Relaxed structures from a DFT study of Te on C's site in SiC (F-43m)

They can include metastable forms and reference structures, such as a clean host or a free molecule. Learned potentials proposed many of the starting structures, and made any amorphous part.

A periodic cell (C35Si36Te, charge +2), relaxed in DD-RSH-CAM:
72
Lattice="0 -4.3567 8.7134 8.7134 0 4.3567 -4.3567 8.7134 0" pbc="T T T"
Te 1.09 1.087 1.089
C -1.147 3.333 1.089
Si -2.231 4.407 2.188
Si 0.043 6.481 2.179
Si 2.44 -0.259 2.439
Si -0.256 2.443 2.434
C 1.087 -1.143 3.331
C -1.139 1.098 3.329
C 3.33 1.092 3.322
C 1.092 3.328 3.319
C -1.091 5.444 3.282
C 3.264 5.436 3.262
C 1.092 7.611 3.265
Si 0 0.009 4.382
Si 4.413 0.001 4.399
Si 2.185 2.193 4.372
Si 6.515 2.187 4.358
Si -0.006 4.39 4.409
Si 4.351 4.357 4.354
Si -2.177 6.494 4.412
Si 2.148 6.484 4.351
C 3.282 -1.086 5.449
C 1.087 1.117 5.428
C 3.274 3.274 5.447
C 5.42 5.465 5.444
C 3.208 7.574 5.448
C 5.469 1.102 5.468
C -1.095 3.271 5.457
C -3.278 5.425 5.468
C 1.097 5.437 5.456
Si -0.006 -2.178 6.514
Si 6.529 0.012 6.543
Si 2.188 0.055 6.487
Si -0.003 2.186 6.537
Si 4.363 2.195 6.538
Si -2.187 4.351 6.528
Si 2.185 4.352 6.543
Si 0.052 6.542 6.504
Si 4.344 6.522 6.541
C 5.457 -1.082 7.621
C 1.089 -1.03 7.56
C -1.09 1.091 7.619
C 3.279 1.097 7.613
C -3.275 3.205 7.573
C 1.09 3.262 7.619
C 5.439 3.28 7.635
C -1.039 5.445 7.566
C 3.263 5.446 7.631
Si 2.435 -1.918 8.452
Si 6.537 -2.174 8.708
Si 0.001 0.023 8.707
Si 4.405 0.042 8.699
Si -2.185 2.155 8.713
Si 2.181 2.173 8.699
Si 0.015 4.353 8.7
Si 4.343 4.356 8.72
Si 6.495 2.194 8.761
C 5.427 -3.264 9.776
C 7.619 -1.088 9.802
C 3.329 -1.037 9.796
C 1.111 1.067 9.791
C 5.451 1.085 9.806
C -1.034 3.205 9.8
C 3.256 3.257 9.795
Si 2.13 4.349 10.839
Si 4.382 -2.176 10.885
Si 2.186 0.009 10.883
Si 6.538 -0.001 10.894
Si 4.341 2.133 10.852
C 7.56 -3.266 11.922
C 5.445 -1.083 11.98
Si 4.093 4.101 12.812

A periodic cell (C35Si36Te, charge +1, net moment 1 μB), relaxed in DD-RSH-CAM:
72
Lattice="0 -4.3567 8.7134 8.7134 0 4.3567 -4.3567 8.7134 0" pbc="T T T"
Te 1.096 1.078 1.095
C -1.147 3.332 1.083
Si -2.225 4.401 2.191
Si 0.036 6.489 2.185
Si -0.261 2.454 2.441
Si 2.464 -0.284 2.465
C 1.078 -1.144 3.331
C -1.139 1.096 3.328
C 3.331 1.101 3.323
C 1.099 3.328 3.319
C -1.092 5.441 3.28
C 3.264 5.435 3.262
C 1.094 7.611 3.265
Si 2.151 6.491 4.346
Si -0.003 0.007 4.376
Si 4.406 -0.004 4.391
Si 2.188 2.198 4.367
Si 6.518 2.19 4.354
Si -0.008 4.384 4.402
Si 4.35 4.356 4.352
Si -2.172 6.503 4.404
C 1.088 1.116 5.427
C 3.274 3.275 5.449
C 5.422 5.466 5.445
C 3.28 -1.086 5.452
C 5.469 1.1 5.466
C -1.095 3.271 5.459
C -3.276 5.426 5.467
C 1.095 5.439 5.454
C 3.21 7.572 5.453
Si -0.007 -2.175 6.518
Si 2.19 0.049 6.493
Si 6.533 0.009 6.546
Si -0.004 2.188 6.538
Si 4.363 2.197 6.539
Si -2.185 4.349 6.533
Si 2.185 4.351 6.544
Si 0.047 6.546 6.509
Si 4.342 6.526 6.545
C 5.459 -1.082 7.62
C 1.082 -1.031 7.56
C -1.09 1.091 7.618
C 3.277 1.1 7.613
C -3.273 3.205 7.573
C 1.09 3.262 7.619
C 5.437 3.279 7.634
C -1.041 5.441 7.566
C 3.262 5.444 7.631
Si 2.439 -1.911 8.444
Si 6.536 -2.171 8.706
Si -0.002 0.018 8.704
Si 4.4 0.038 8.694
Si -2.183 2.161 8.709
Si 2.18 2.177 8.697
Si 0.009 4.35 8.697
Si 4.342 4.355 8.717
Si 6.499 2.198 8.755
C 5.425 -3.264 9.777
C 7.619 -1.087 9.801
C 3.329 -1.036 9.797
C 1.109 1.068 9.793
C 5.449 1.087 9.804
C -1.035 3.205 9.792
C 3.255 3.258 9.792
Si 2.134 4.347 10.845
Si 4.377 -2.171 10.888
Si 2.188 0.005 10.886
Si 6.539 -0.002 10.896
Si 4.339 2.138 10.856
C 7.56 -3.262 11.921
C 5.446 -1.083 11.98
Si 4.083 4.092 12.803

A periodic cell (C35Si36Te), relaxed in DD-RSH-CAM:
72
Lattice="0 -4.3567 8.7134 8.7134 0 4.3567 -4.3567 8.7134 0" pbc="T T T"
Te 1.095 1.071 1.091
C -1.153 3.326 1.074
Si -2.227 4.392 2.188
Si 0.031 6.487 2.184
Si -0.272 2.458 2.442
Si 2.476 -0.309 2.479
C 1.069 -1.151 3.326
C -1.142 1.091 3.324
C 3.326 1.099 3.32
C 1.097 3.324 3.312
C -1.097 5.436 3.273
C 3.258 5.429 3.256
C 1.089 7.608 3.259
Si 6.516 2.187 4.346
Si 4.342 4.347 4.343
Si 2.146 6.49 4.336
Si -0.008 0 4.365
Si 4.397 -0.013 4.384
Si 2.184 2.197 4.355
Si -0.017 4.374 4.391
Si -2.177 6.5 4.395
C 3.271 -1.092 5.447
C 1.084 1.113 5.42
C 3.268 3.269 5.445
C 1.087 5.435 5.448
C 5.414 5.461 5.44
C 3.203 7.566 5.45
C 5.465 1.095 5.464
C -1.1 3.265 5.455
C -3.281 5.418 5.463
Si -0.013 -2.179 6.517
Si 2.184 0.04 6.493
Si 6.534 0.001 6.546
Si -0.012 2.186 6.537
Si 4.356 2.194 6.537
Si -2.19 4.339 6.535
Si 2.179 4.344 6.541
Si 0.037 6.546 6.507
Si 4.335 6.527 6.542
C 5.454 -1.087 7.614
C 1.072 -1.038 7.554
C -1.096 1.084 7.614
C 3.27 1.096 7.607
C -3.278 3.198 7.568
C 1.083 3.258 7.614
C 5.432 3.272 7.627
C -1.049 5.435 7.558
C 3.256 5.438 7.625
Si 2.44 -1.906 8.428
Si 6.531 -2.173 8.697
Si -0.008 0.008 8.697
Si 4.392 0.03 8.685
Si -2.188 2.16 8.701
Si 2.175 2.175 8.689
Si 6.496 2.196 8.747
Si -0.006 4.342 8.687
Si 4.336 4.346 8.707
C 5.416 -3.27 9.769
C 7.614 -1.093 9.794
C 3.325 -1.041 9.791
C 1.106 1.062 9.787
C 5.445 1.081 9.799
C -1.04 3.196 9.784
C 3.25 3.253 9.785
Si 2.129 4.34 10.842
Si 4.368 -2.174 10.885
Si 2.186 -0.007 10.882
Si 6.536 -0.012 10.894
Si 4.332 2.135 10.853
C 7.553 -3.265 11.914
C 5.441 -1.091 11.975
Si 4.064 4.075 12.785
